Tetragonal MoIrCo6 from first principles

MoIrCo6 was built from TaIrCo6 (P4/mmm; itself made from IrCo3 by substitution) by replacing Ta by Mo.

Method
Structure relaxed by PBEsol in the program VASP. Relaxed separately: the machine-learned potential SevenNet-0.

Computing times, on virtual CPUs of a shared AMD EPYC server
Method | k-points | One run
PBEsol (VASP) | 11×11×5 | not given
SevenNet-0 | n/a | under 1 s on 1 CPU
PBEsol+DMFT (w2dynamics) | 14×14×6 | 15 min on 16 CPUs
One run is the wall time to compute the 8-atom cell from scratch, at fixed geometry with those k-points, plus any analysis of its bands, orbitals and charges, which differs between methods. DMFT's k-points and times are for primitive cells, which can have fewer atoms, and one run covers its bands and all the iterations of its loop.

The anisotropy is the energy with the spins across an axis, as a mean over such directions, less that with them along it. Here that axis is the crystal's main axis of symmetry. It is the spin-orbit part alone, with no dipolar or shape energy, for a perfectly ordered crystal at 0 K, from the magnetic force theorem on a finer k-mesh than the one listed (in the first method, 18×18×9). In tests on 17 metals, PBEsol gave the measured sign for 16, but came within a factor of two for only 10. Bulk MoIrCo6 was computed with parallel spins. At its relaxed geometry under PBEsol, one antiparallel start ends within 15 meV per magnetic atom, so the true order is left open. A review of the runs doubts the spin moment per atom from LDA (GPAW), as the smearing may have much effect on the result.

Structure
The crystal is tetragonal (P4/mmm). Its primitive cell in extended XYZ format, in Å:
8
Lattice="3.5498 0 0 0 3.5498 0 0 0 7.088" pbc="T T T"
Co 0 1.775 1.765
Co 1.775 0 1.765
Co 1.775 1.775 0
Co 0 1.775 5.323
Co 1.775 0 5.323
Co 1.775 1.775 3.544
Mo 0 0 0
Ir 0 0 3.544

Stability
At 0 K, SevenNet-0 finds no imaginary vibration in a supercell of 64 atoms. In PBEsol it is unstable against its elements.

Properties
Method | Formation energy (eV/atom) | Spin moment per atom (μB) | Volume per atom (Å³) | Magnetocrystalline anisotropy (positive for an easy axis), in meV/atom
PBEsol | 0.031 | 0.57 | 11.16 | 0.295
SevenNet-0 | −0.044 | n/a | 11.57 | n/a

It has no band gap in PBEsol, and the states at the Fermi level are mainly Co d. In GPAW, PBEsol gives a magnetocrystalline anisotropy (positive for an easy axis) of 0.255 meV/atom. LDA in the program GPAW disagrees on the spin moment per atom, giving 0.34 μB. The hybrid HSE06 in the program VASP has no result, as it failed a test of convergence. Dynamical mean-field theory (PBEsol+DMFT in w2dynamics; U = 7.3 eV and J = 0.88 eV on Co d; U = 3.2 eV and J = 0.53 eV on Mo d) describes the paramagnet at 600 K. Such results depend on U and J. The paramagnet is a Fermi liquid. It has a mass enhancement of 1.6 and no large unscreened d moment.